Relaxed structures: Sn2S3Se

In Sn2S3Se, one S atom in 18 (site 2 of 2) was replaced by Sb or Te. All runs used one cell of 36 atoms, in which the atoms and the lattice relaxed.

Sn2S3Se (C2), relaxed in r2SCAN (VASP):
{"group": "C2", "cell": {"a": 11.614, "b": 5.913, "c": 6.003, "beta": 119.89}, "sites": [["S", "2a", 0, 0.6287, 0], ["S", "4c", 0.2491, 0.6193, 0.759], ["Se", "2b", 0, 0.1375, 0.5], ["Sn", "4c", 0.1258, 0.8726, 0.8777]]}

Sn2S3Se (C2), relaxed in PBEsol (VASP):
{"group": "C2", "cell": {"a": 11.633, "b": 5.73, "c": 5.814, "beta": 118.79}, "sites": [["S", "2a", 0, 0.6161, 0], ["S", "4c", 0.2478, 0.6166, 0.7441], ["Se", "2b", 0, 0.1539, 0.5], ["Sn", "4c", 0.1258, 0.8733, 0.877]]}

Sb substituting for S (site 2 of 2) in Sn2S3Se (C2), 1 in 18, spin-polarized, relaxed in r2SCAN (VASP):
36
Lattice="2.8471 -8.7929 5.2016 -2.8471 -8.7929 -5.2016 6.191 0 -10.2443" pbc="T T T"
S 3.937 -10.96 -11.509
S 3.92 -5.182 -11.524
Sn 2.106 -9.522 -10.879
Sn 4.335 -12.44 -9.642
Sn 4.359 -6.606 -9.618
S 2.525 -8.06 -8.986
Se 4.715 -10.883 -7.66
Se 4.773 -5.053 -7.671
Se 4.596 -16.764 -7.646
S 0.786 -10.998 -6.411
S 0.799 -5.132 -6.401
S 7.026 -8.005 -6.285
Sn -1.055 -9.529 -5.803
Sn 4.984 -12.477 -5.707
Sn 5.06 -6.669 -5.709
S 3.096 -13.871 -5.122
Sb 3.096 -8.596 -5.122
S 3.096 -2.171 -5.122
Sn 1.207 -12.477 -4.537
Sn 1.131 -6.669 -4.535
Sn 7.246 -9.529 -4.441
S -0.835 -8.005 -3.959
S 5.405 -10.998 -3.833
S 5.392 -5.132 -3.844
Se 1.595 -16.764 -2.598
Se 1.476 -10.883 -2.584
Se 1.418 -5.053 -2.574
S 3.666 -8.06 -1.258
Sn 1.856 -12.44 -0.602
Sn 1.832 -6.606 -0.626
S 0 -13.857 0
S 0 -8.054 0
S 0 -2.23 0
Sn 4.085 -9.522 0.635
S 2.254 -10.96 1.264
S 2.271 -5.182 1.28

Sb substituting for S (site 2 of 2) in Sn2S3Se (C2), 1 in 18, spin-polarized, relaxed in PBEsol (VASP):
36
Lattice="2.9858 -8.4577 5.1443 -2.9858 -8.4577 -5.1443 5.9411 0 -9.8296" pbc="T T T"
S 3.694 -10.536 -11.205
S 3.694 -4.997 -11.197
Sn 1.828 -9.155 -10.54
Sn 4.089 -11.969 -9.3
Sn 4.126 -6.363 -9.241
S 2.262 -7.771 -8.585
Se 4.377 -16.015 -7.317
Se 4.529 -10.368 -7.345
Se 4.602 -4.773 -7.338
S 0.705 -10.536 -6.283
S 0.692 -4.934 -6.309
S 6.932 -7.661 -6.025
Sn -1.204 -9.141 -5.679
Sn 4.854 -12.014 -5.438
Sn 4.894 -6.447 -5.412
S 2.971 -13.442 -4.915
Sb 2.971 -8.455 -4.915
S 2.971 -2.186 -4.915
Sn 1.088 -12.014 -4.392
Sn 1.047 -6.447 -4.418
Sn 7.145 -9.141 -4.151
S -0.991 -7.661 -3.805
S 5.237 -10.536 -3.547
S 5.249 -4.934 -3.521
Se 1.564 -16.015 -2.512
Se 1.412 -10.368 -2.485
Se 1.34 -4.773 -2.491
S 3.68 -7.771 -1.245
Sn 1.815 -6.363 -0.588
Sn 1.852 -11.969 -0.53
S 0 -13.424 0
S 0 -7.85 0
S 0 -2.221 0
Sn 4.113 -9.155 0.711
S 2.247 -10.536 1.375
S 2.247 -4.997 1.367

Sb substituting for S (site 2 of 2) in Sn2S3Se (C2), 1 in 18, spin-polarized, relaxed in optB88-vdW (SIESTA) (doubtful: it relaxed to a cell whose proportions differ from the given one's by over 8%):
36
Lattice="3.2282 -8.3664 5.202 -3.2282 -8.3664 -5.202 5.8136 0 -9.585" pbc="T T T"
S 3.52 -10.395 -11.115
S 3.538 -4.961 -11.11
Sn 1.554 -9.07 -10.398
Sn 3.932 -11.838 -9.145
Sn 3.96 -6.307 -9.069
S 1.995 -7.664 -8.377
Se 4.57 -10.204 -7.192
Se 4.505 -4.628 -7.181
Se 4.227 -15.775 -7.119
S 0.594 -10.447 -6.294
S 0.577 -4.828 -6.336
S 6.975 -7.561 -5.868
Sn -1.385 -9.042 -5.663
Sn 4.85 -11.924 -5.259
Sn 4.871 -6.342 -5.219
S 2.907 -13.4 -4.793
Sb 2.907 -8.396 -4.793
S 2.907 -2.274 -4.793
Sn 0.943 -6.342 -4.366
Sn 0.964 -11.924 -4.326
Sn 7.199 -9.042 -3.922
S -1.162 -7.561 -3.717
S 5.219 -10.447 -3.291
S 5.237 -4.828 -3.249
Se 1.586 -15.775 -2.466
Se 1.243 -10.204 -2.393
Se 1.309 -4.628 -2.404
S 3.818 -7.664 -1.208
Sn 1.854 -6.307 -0.516
Sn 1.881 -11.838 -0.44
S 0 -13.386 0
S 0 -7.87 0
S 0 -2.262 0
Sn 4.259 -9.07 0.813
S 2.294 -10.395 1.53
S 2.276 -4.961 1.525

Te substituting for S (site 2 of 2) in Sn2S3Se (C2), 1 in 18, relaxed in r2SCAN (VASP):
36
Lattice="2.7541 -8.9182 5.2357 -2.7541 -8.9182 -5.2357 6.2178 0 -10.4324" pbc="T T T"
S 4 -11.136 -11.696
S 3.983 -5.264 -11.719
Sn 2.189 -9.659 -11.09
Sn 4.376 -12.595 -9.809
Sn 4.377 -6.707 -9.818
S 2.573 -8.193 -9.207
Se 4.746 -5.133 -7.865
Se 4.61 -17.035 -7.836
Se 4.674 -11.065 -7.807
S 0.845 -11.209 -6.454
S 6.925 -8.178 -6.457
S 0.853 -5.211 -6.433
Sn 4.965 -12.668 -5.862
Sn 5.089 -6.697 -5.893
Sn -0.938 -9.685 -5.85
S 3.109 -14.076 -5.216
Te 3.109 -8.449 -5.216
S 3.109 -2.179 -5.216
Sn 1.252 -12.668 -4.571
Sn 7.156 -9.685 -4.583
Sn 1.129 -6.697 -4.54
S 5.373 -11.209 -3.978
S -0.707 -8.178 -3.976
S 5.365 -5.211 -3.999
Se 1.608 -17.035 -2.596
Se 1.544 -11.065 -2.626
Se 1.472 -5.133 -2.568
S 3.645 -8.193 -1.225
Sn 1.842 -12.595 -0.624
Sn 1.84 -6.707 -0.614
S 0 -14.022 0
S 0 -8.147 0
S 0 -2.227 0
Sn 4.029 -9.659 0.658
S 2.218 -11.136 1.264
S 2.235 -5.264 1.287

Te substituting for S (site 2 of 2) in Sn2S3Se (C2), 1 in 18, relaxed in PBEsol (VASP):
36
Lattice="2.8672 -8.6324 5.1816 -2.8672 -8.6324 -5.1816 6.0139 0 -10.0831" pbc="T T T"
S 3.785 -5.114 -11.452
S 3.792 -10.796 -11.446
Sn 1.966 -9.346 -10.807
Sn 4.181 -12.185 -9.509
Sn 4.183 -6.494 -9.503
S 2.368 -7.96 -8.866
Se 4.449 -16.392 -7.567
Se 4.586 -4.879 -7.587
Se 4.517 -10.613 -7.538
S 0.755 -10.849 -6.368
S 0.748 -5.054 -6.368
S 6.843 -7.91 -6.249
Sn -1.059 -9.365 -5.746
Sn 4.974 -6.482 -5.651
Sn 4.858 -12.263 -5.637
S 3.007 -13.703 -5.042
Te 3.007 -8.275 -5.042
S 3.007 -2.186 -5.042
Sn 1.156 -12.263 -4.446
Sn 1.039 -6.482 -4.432
Sn 7.073 -9.365 -4.337
S -0.829 -7.91 -3.834
S 5.259 -10.849 -3.715
S 5.266 -5.054 -3.715
Se 1.565 -16.392 -2.516
Se 1.497 -10.613 -2.545
Se 1.428 -4.879 -2.496
S 3.646 -7.96 -1.217
Sn 1.833 -12.185 -0.574
Sn 1.831 -6.494 -0.58
S 0 -13.647 0
S 0 -7.963 0
S 0 -2.226 0
Sn 4.047 -9.346 0.724
S 2.222 -10.796 1.363
S 2.229 -5.114 1.369
